In7AlN8 (P-42m)

The starting structure is that of Ga3AlN4 (P-43m), with half of the Al replaced by In and Ga replaced by In in one ordered arrangement.

VASP relaxed the cell in r2SCAN, with PBE PAW potentials (N, Al, In_d), a 520 eV cutoff, Gaussian smearing of 0.02 eV. A copy was also relaxed with PBE (VASP) and the machine-learned potential PET-OMat-S.

Computing times, on virtual CPUs of a shared server
Method | k-points | One run
r2SCAN (VASP) | 5×5×3 | not given
r2SCAN (GPAW) | 5×5×3 | 12 min on 8 CPUs
PBE (VASP) | 5×5×3 | not given
MS2 (GPAW) | 5×5×3 | 12 min on 8 CPUs
PET-OMat-S | n/a | under 1 s on 1 CPU
One run is the wall time to compute the 16-atom cell from scratch, at fixed geometry with those k-points, plus any analysis of its bands, orbitals and charges, which differs between methods.

Formation energy (eV/atom): r2SCAN gives −0.290, PBE gives −0.066, PET-OMat-S gives −0.129
Bulk modulus (GPa): PET-OMat-S gives 127

The tight-binding model GFN1-xTB disagrees on the bulk modulus, giving 79 GPa.

At 0 K, PET-OMat-S finds no imaginary vibration in a supercell of 64 atoms.

data_In7AlN8
_symmetry_space_group_name_H-M 'P-42m'
_symmetry_Int_Tables_number 111
_cell_length_a 4.921
_cell_length_b 4.921
_cell_length_c 9.832
_cell_angle_alpha 90
_cell_angle_beta 90
_cell_angle_gamma 90
loop_
_atom_site_label
_atom_site_fract_x
_atom_site_fract_y
_atom_site_fract_z
N1 0.2516 0.2516 0.6299
N2 0.2277 0.2277 0.1097
Al1 0 0 0
In1 0 0.5 0.24
In2 0.5 0.5 0
In3 0 0 0.5
In4 0.5 0.5 0.5

Al has 4 N at 1.92 Å; In has 4 N at 2.15 to 2.18 Å.